Relaxed structures: YFeIn5

In YFeIn5, every In atom was replaced by Zn, Cd or Tl. Each began in the structure of YFeIn5, and the atoms and the lattice relaxed within its symmetry.

YFeIn5 (P4/mmm), spin-polarized, relaxed in HSE06:
{"group": "P4/mmm", "cell": {"a": 4.646, "c": 7.549}, "sites": [["Fe", "1b", 0, 0, 0.5], ["In", "1c", 0.5, 0.5, 0], ["In", "4i", 0, 0.5, 0.3017], ["Y", "1a", 0, 0, 0]]}

YFeZn5 (P4/mmm), spin-polarized, not the ground state, relaxed in r2SCAN:
{"group": "P4/mmm", "cell": {"a": 4.346, "c": 6.539}, "sites": [["Fe", "1b", 0, 0, 0.5], ["Y", "1a", 0, 0, 0], ["Zn", "1c", 0.5, 0.5, 0], ["Zn", "4i", 0, 0.5, 0.3025]]}

YFeZn5 (P4/mmm), spin-polarized, not the ground state, relaxed in HSE06:
{"group": "P4/mmm", "cell": {"a": 4.452, "c": 6.586}, "sites": [["Fe", "1b", 0, 0, 0.5], ["Y", "1a", 0, 0, 0], ["Zn", "1c", 0.5, 0.5, 0], ["Zn", "4i", 0, 0.5, 0.3001]]}

YFeCd5 (P4/mmm), spin-polarized, not the ground state, relaxed in r2SCAN:
{"group": "P4/mmm", "cell": {"a": 4.722, "c": 7.047}, "sites": [["Cd", "1c", 0.5, 0.5, 0], ["Cd", "4i", 0, 0.5, 0.2951], ["Fe", "1b", 0, 0, 0.5], ["Y", "1a", 0, 0, 0]]}

YFeCd5 (P4/mmm), spin-polarized, not the ground state, relaxed in HSE06:
{"group": "P4/mmm", "cell": {"a": 4.796, "c": 7.07}, "sites": [["Cd", "1c", 0.5, 0.5, 0], ["Cd", "4i", 0, 0.5, 0.2909], ["Fe", "1b", 0, 0, 0.5], ["Y", "1a", 0, 0, 0]]}

YFeTl5 (started in I4/mmm), spin-polarized, relaxed in r2SCAN:
{"group": "P4/mmm", "cell": {"a": 4.755, "c": 7.756}, "sites": [["Fe", "1b", 0, 0, 0.5], ["Tl", "1c", 0.5, 0.5, 0], ["Tl", "4i", 0, 0.5, 0.3005], ["Y", "1a", 0, 0, 0]]}

YFeTl5 (started in I4/mmm), spin-polarized, relaxed in HSE06:
{"group": "P4/mmm", "cell": {"a": 4.831, "c": 7.661}, "sites": [["Fe", "1b", 0, 0, 0.5], ["Tl", "1c", 0.5, 0.5, 0], ["Tl", "4i", 0, 0.5, 0.298], ["Y", "1a", 0, 0, 0]]}

YFeCd5 (P4/mmm), held on the lattice of YFeIn5, spin-polarized, relaxed in PBEsol:
{"group": "P4/mmm", "cell": {"a": 4.529, "c": 7.452}, "sites": [["Cd", "1c", 0.5, 0.5, 0], ["Cd", "4i", 0, 0.5, 0.3018], ["Fe", "1b", 0, 0, 0.5], ["Y", "1a", 0, 0, 0]]}

YFeCd5 (P4/mmm), held on the lattice of YFeIn5, spin-polarized, relaxed in r2SCAN:
{"group": "P4/mmm", "cell": {"a": 4.607, "c": 7.535}, "sites": [["Cd", "1c", 0.5, 0.5, 0], ["Cd", "4i", 0, 0.5, 0.2999], ["Fe", "1b", 0, 0, 0.5], ["Y", "1a", 0, 0, 0]]}

YFeCd5 (P4/mmm), held on the lattice of YFeIn5, spin-polarized, relaxed in HSE06:
{"group": "P4/mmm", "cell": {"a": 4.646, "c": 7.55}, "sites": [["Cd", "1c", 0.5, 0.5, 0], ["Cd", "4i", 0, 0.5, 0.2956], ["Fe", "1b", 0, 0, 0.5], ["Y", "1a", 0, 0, 0]]}
